Relaxed structures: Al2PAs

Biaxial strain was applied to Al2PAs in the (0001) plane. Positive strain is tensile. Indices refer to the conventional cell of the ordered crystal (R3m). On the cubic axes of the simpler crystal in which P and As aren't told apart, (0001) is of the type {111}. The atoms and the rest of the lattice relaxed, so that the only stress is the imposed one.

Al2PAs (R3m), relaxed in SCAN (GPAW):
{"group": "R3m", "cell": {"a": 3.94, "c": 19.305}, "sites": [["Al", "3a", 0, 0, 0.0024], ["Al", "3a", 0, 0, 0.4975], ["As", "3a", 0, 0, 0.8753], ["P", "3a", 0, 0, 0.3747]]}

Al2PAs (R3m), relaxed in LDA (SIESTA):
{"group": "R3m", "cell": {"a": 3.926, "c": 19.236}, "sites": [["Al", "3a", 0, 0, 0.0025], ["Al", "3a", 0, 0, 0.4975], ["As", "3a", 0, 0, 0.8753], ["P", "3a", 0, 0, 0.3747]]}

Al2PAs (R3m), +0.75% biaxial strain in the (0001) plane, relaxed in r2SCAN (VASP):
{"group": "R3m", "cell": {"a": 3.97, "c": 19.239}, "sites": [["Al", "3a", 0, 0, 0.0026], ["Al", "3a", 0, 0, 0.4978], ["As", "3a", 0, 0, 0.875], ["P", "3a", 0, 0, 0.3746]]}

Al2PAs (R3m), +0.75% biaxial strain in the (0001) plane, relaxed in PBEsol (Quantum ESPRESSO):
{"group": "R3m", "cell": {"a": 3.969, "c": 19.229}, "sites": [["Al", "3a", 0, 0, 0.0028], ["Al", "3a", 0, 0, 0.4977], ["As", "3a", 0, 0, 0.875], ["P", "3a", 0, 0, 0.3744]]}

Al2PAs (R3m), +0.75% biaxial strain in the (0001) plane, relaxed in SCAN (GPAW):
{"group": "R3m", "cell": {"a": 3.969, "c": 19.234}, "sites": [["Al", "3a", 0, 0, 0.0027], ["Al", "3a", 0, 0, 0.4978], ["As", "3a", 0, 0, 0.875], ["P", "3a", 0, 0, 0.3745]]}

Al2PAs (R3m), +0.75% biaxial strain in the (0001) plane, relaxed in LDA (SIESTA):
{"group": "R3m", "cell": {"a": 3.955, "c": 19.16}, "sites": [["Al", "3a", 0, 0, 0.0027], ["Al", "3a", 0, 0, 0.4978], ["As", "3a", 0, 0, 0.875], ["P", "3a", 0, 0, 0.3745]]}

Al2PAs (R3m), +1.5% biaxial strain in the (0001) plane, relaxed in r2SCAN (VASP):
{"group": "R3m", "cell": {"a": 4.0, "c": 19.172}, "sites": [["Al", "3a", 0, 0, 0.0029], ["Al", "3a", 0, 0, 0.4981], ["As", "3a", 0, 0, 0.8747], ["P", "3a", 0, 0, 0.3744]]}

Al2PAs (R3m), +1.5% biaxial strain in the (0001) plane, relaxed in SCAN (GPAW):
{"group": "R3m", "cell": {"a": 3.999, "c": 19.165}, "sites": [["Al", "3a", 0, 0, 0.502], ["Al", "3a", 0, 0, 0.9971], ["As", "3a", 0, 0, 0.1253], ["P", "3a", 0, 0, 0.6257]]}

Al2PAs (R3m), +1.5% biaxial strain in the (0001) plane, relaxed in LDA (SIESTA):
{"group": "R3m", "cell": {"a": 3.985, "c": 19.086}, "sites": [["Al", "3a", 0, 0, 0.003], ["Al", "3a", 0, 0, 0.4981], ["As", "3a", 0, 0, 0.8747], ["P", "3a", 0, 0, 0.3742]]}

Al2PAs (R3m), +2.25% biaxial strain in the (0001) plane, relaxed in r2SCAN (VASP):
{"group": "R3m", "cell": {"a": 4.029, "c": 19.106}, "sites": [["Al", "3a", 0, 0, 0.5016], ["Al", "3a", 0, 0, 0.9969], ["As", "3a", 0, 0, 0.1256], ["P", "3a", 0, 0, 0.6259]]}

Al2PAs (R3m), +2.25% biaxial strain in the (0001) plane, relaxed in PBEsol (Quantum ESPRESSO):
{"group": "R3m", "cell": {"a": 4.028, "c": 19.079}, "sites": [["Al", "3a", 0, 0, 0.0033], ["Al", "3a", 0, 0, 0.4983], ["As", "3a", 0, 0, 0.8744], ["P", "3a", 0, 0, 0.374]]}

Al2PAs (R3m), +2.25% biaxial strain in the (0001) plane, relaxed in SCAN (GPAW):
{"group": "R3m", "cell": {"a": 4.028, "c": 19.097}, "sites": [["Al", "3a", 0, 0, 0.0032], ["Al", "3a", 0, 0, 0.4983], ["As", "3a", 0, 0, 0.8745], ["P", "3a", 0, 0, 0.3741]]}

Al2PAs (R3m), +2.25% biaxial strain in the (0001) plane, relaxed in LDA (SIESTA):
{"group": "R3m", "cell": {"a": 4.014, "c": 19.014}, "sites": [["Al", "3a", 0, 0, 0.0033], ["Al", "3a", 0, 0, 0.4984], ["As", "3a", 0, 0, 0.8744], ["P", "3a", 0, 0, 0.374]]}

Al2PAs (R3m), +2.25% biaxial strain in the (0001) plane, other dimensions held, relaxed in r2SCAN (VASP):
{"group": "R3m", "cell": {"a": 4.029, "c": 19.31}, "sites": [["Al", "3a", 0, 0, 0.5019], ["Al", "3a", 0, 0, 0.9972], ["As", "3a", 0, 0, 0.1253], ["P", "3a", 0, 0, 0.6256]]}

Al2PAs (R3m), +2.25% biaxial strain in the (0001) plane, other dimensions held, relaxed in PBEsol (Quantum ESPRESSO):
{"group": "R3m", "cell": {"a": 4.028, "c": 19.307}, "sites": [["Al", "3a", 0, 0, 0.003], ["Al", "3a", 0, 0, 0.498], ["As", "3a", 0, 0, 0.8747], ["P", "3a", 0, 0, 0.3743]]}

Al2PAs (R3m), +2.25% biaxial strain in the (0001) plane, other dimensions held, relaxed in SCAN (GPAW):
{"group": "R3m", "cell": {"a": 4.028, "c": 19.305}, "sites": [["Al", "3a", 0, 0, 0.0029], ["Al", "3a", 0, 0, 0.498], ["As", "3a", 0, 0, 0.8747], ["P", "3a", 0, 0, 0.3744]]}

Al2PAs (R3m), +2.25% biaxial strain in the (0001) plane, other dimensions held, relaxed in LDA (SIESTA):
{"group": "R3m", "cell": {"a": 4.014, "c": 19.236}, "sites": [["Al", "3a", 0, 0, 0.0029], ["Al", "3a", 0, 0, 0.4981], ["As", "3a", 0, 0, 0.8747], ["P", "3a", 0, 0, 0.3743]]}
